Relaxed structures: BiFeO3

In BiFeO3, every Fe atom was replaced by Al or Ti. Each began in the structure of BiFeO3, and the atoms and the lattice relaxed within its symmetry.

BiAlO3 (Pm-3m), held on the lattice of BiFeO3, relaxed in PBEsol (VASP):
{"group": "Pm-3m", "cell": {"a": 3.802}, "sites": [["Al", "1b", 0.5, 0.5, 0.5], ["Bi", "1a", 0, 0, 0], ["O", "3c", 0, 0.5, 0.5]]}
